Relaxed structures: Ni6Zn2C

In Ni6Zn2C, a fraction x of the Ni atoms was replaced by Co. Every composition used one cell of 18 atoms with 12 of these sites, and the atoms and the lattice relaxed.

Ni6Zn2C (P4/mmm), relaxed in PBEsol (VASP):
{"group": "P4/mmm", "cell": {"a": 3.701, "c": 6.924}, "sites": [["C", "1a", 0, 0, 0], ["Ni", "2e", 0, 0.5, 0.5], ["Ni", "2f", 0, 0.5, 0], ["Ni", "2g", 0, 0, 0.2656], ["Zn", "2h", 0.5, 0.5, 0.2617]]}

Co4Ni2Zn2C (P4/mmm), spin-polarized, relaxed in PBEsol (VASP):
{"group": "P4/mmm", "cell": {"a": 3.641, "c": 7.12}, "sites": [["C", "1a", 0, 0, 0], ["Co", "2e", 0, 0.5, 0.5], ["Co", "2f", 0, 0.5, 0], ["Ni", "2g", 0, 0, 0.2665], ["Zn", "2h", 0.5, 0.5, 0.2519]]}

Co6Zn2C (P4/mmm), spin-polarized, relaxed in PBEsol (VASP):
{"group": "P4/mmm", "cell": {"a": 3.691, "c": 6.885}, "sites": [["C", "1a", 0, 0, 0], ["Co", "2e", 0, 0.5, 0.5], ["Co", "2f", 0, 0.5, 0], ["Co", "2g", 0, 0, 0.2735], ["Zn", "2h", 0.5, 0.5, 0.252]]}
